Relaxed structures: Co2PtNi

One point defect at a time was put into Co2PtNi: Co-on-Ni antisite; N interstitial; O interstitial. The perfect cell has 32 atoms. Its lattice was held, and the atoms relaxed.

Co2PtNi (P4/mmm), spin-polarized, relaxed in r2SCAN:
{"group": "P4/mmm", "cell": {"a": 3.594, "c": 3.729}, "sites": [["Co", "2e", 0, 0.5, 0.5], ["Ni", "1a", 0, 0, 0], ["Pt", "1c", 0.5, 0.5, 0]]}

Co2PtNi (P4/mmm), spin-polarized, relaxed in r2SCAN+rVV10:
{"group": "P4/mmm", "cell": {"a": 3.582, "c": 3.714}, "sites": [["Co", "2e", 0, 0.5, 0.5], ["Ni", "1a", 0, 0, 0], ["Pt", "1c", 0.5, 0.5, 0]]}

A neutral Co-on-Ni antisite in Co2PtNi (P4/mmm), 32-atom cell, spin-polarized, relaxed in r2SCAN:
{"group": "I4/mmm", "cell": {"a": 10.166, "c": 7.458}, "sites": [["Co", "2a", 0, 0, 0], ["Co", "16k", 0.1247, 0.3753, 0.25], ["Co", "16m", 0.1242, 0.1242, 0.2485], ["Ni", "2b", 0, 0, 0.5], ["Ni", "4c", 0, 0.5, 0], ["Ni", "8h", 0.2499, 0.2499, 0.5], ["Pt", "8i", 0, 0.252, 0], ["Pt", "8j", 0, 0.2501, 0.5]]}

A neutral Co-on-Ni antisite in Co2PtNi (P4/mmm), 32-atom cell, spin-polarized, relaxed in r2SCAN+rVV10:
{"group": "I4/mmm", "cell": {"a": 10.132, "c": 7.428}, "sites": [["Co", "2a", 0, 0, 0], ["Co", "16k", 0.1247, 0.3753, 0.25], ["Co", "16m", 0.1243, 0.1243, 0.2485], ["Ni", "2b", 0, 0, 0.5], ["Ni", "4c", 0, 0.5, 0], ["Ni", "8h", 0.25, 0.25, 0.5], ["Pt", "8i", 0, 0.2519, 0], ["Pt", "8j", 0, 0.2501, 0.5]]}

A neutral N interstitial in Co2PtNi (P4/mmm), 32-atom cell, spin-polarized, relaxed in r2SCAN:
{"group": "I4/mmm", "cell": {"a": 10.166, "c": 7.458}, "sites": [["Co", "8h", 0.1245, 0.1245, 0.5], ["Co", "8h", 0.1337, 0.1337, 0], ["Co", "16l", 0.1235, 0.3734, 0], ["N", "2a", 0, 0, 0], ["Ni", "4d", 0, 0.5, 0.25], ["Ni", "4e", 0, 0, 0.2572], ["Ni", "8f", 0.25, 0.25, 0.25], ["Pt", "16n", 0, 0.2533, 0.2543]]}

A neutral N interstitial in Co2PtNi (P4/mmm), 32-atom cell, spin-polarized, relaxed in PBEsol:
{"group": "I4/mmm", "cell": {"a": 10.127, "c": 7.314}, "sites": [["Co", "8h", 0.1259, 0.1259, 0.5], ["Co", "8h", 0.13, 0.13, 0], ["Co", "16l", 0.1236, 0.3738, 0], ["N", "2a", 0, 0, 0], ["Ni", "4d", 0, 0.5, 0.25], ["Ni", "4e", 0, 0, 0.2613], ["Ni", "8f", 0.25, 0.25, 0.25], ["Pt", "16n", 0, 0.2531, 0.2543]]}

A neutral N interstitial in Co2PtNi (P4/mmm), 32-atom cell, spin-polarized, relaxed in r2SCAN+rVV10:
{"group": "I4/mmm", "cell": {"a": 10.132, "c": 7.428}, "sites": [["Co", "8h", 0.1247, 0.1247, 0], ["Co", "8h", 0.1338, 0.1338, 0.5], ["Co", "16l", 0.1235, 0.3736, 0.5], ["N", "2b", 0, 0, 0.5], ["Ni", "4d", 0, 0.5, 0.25], ["Ni", "4e", 0, 0, 0.2421], ["Ni", "8f", 0.25, 0.25, 0.25], ["Pt", "16n", 0, 0.2532, 0.2459]]}

A neutral O interstitial in Co2PtNi (P4/mmm), 32-atom cell, spin-polarized, relaxed in r2SCAN:
{"group": "I4/mmm", "cell": {"a": 10.166, "c": 7.458}, "sites": [["Co", "8h", 0.1252, 0.1252, 0.5], ["Co", "8h", 0.1386, 0.1386, 0], ["Co", "16l", 0.1228, 0.3745, 0], ["Ni", "4d", 0, 0.5, 0.25], ["Ni", "4e", 0, 0, 0.2687], ["Ni", "8f", 0.25, 0.25, 0.25], ["O", "2a", 0, 0, 0], ["Pt", "16n", 0, 0.2523, 0.2531]]}

A neutral O interstitial in Co2PtNi (P4/mmm), 32-atom cell, spin-polarized, relaxed in PBEsol:
{"group": "I4/mmm", "cell": {"a": 10.127, "c": 7.314}, "sites": [["Co", "8h", 0.1268, 0.1268, 0.5], ["Co", "8h", 0.1363, 0.1363, 0], ["Co", "16l", 0.1238, 0.3741, 0], ["Ni", "4d", 0, 0.5, 0.25], ["Ni", "4e", 0, 0, 0.2736], ["Ni", "8f", 0.25, 0.25, 0.25], ["O", "2a", 0, 0, 0], ["Pt", "16n", 0, 0.2519, 0.2529]]}

A neutral O interstitial in Co2PtNi (P4/mmm), 32-atom cell, spin-polarized, relaxed in r2SCAN+rVV10:
{"group": "I4/mmm", "cell": {"a": 10.132, "c": 7.428}, "sites": [["Co", "8h", 0.1255, 0.1255, 0], ["Co", "8h", 0.1385, 0.1385, 0.5], ["Co", "16l", 0.1229, 0.3747, 0.5], ["Ni", "4d", 0, 0.5, 0.25], ["Ni", "4e", 0, 0, 0.2308], ["Ni", "8f", 0.25, 0.25, 0.25], ["O", "2b", 0, 0, 0.5], ["Pt", "16n", 0, 0.2522, 0.2471]]}
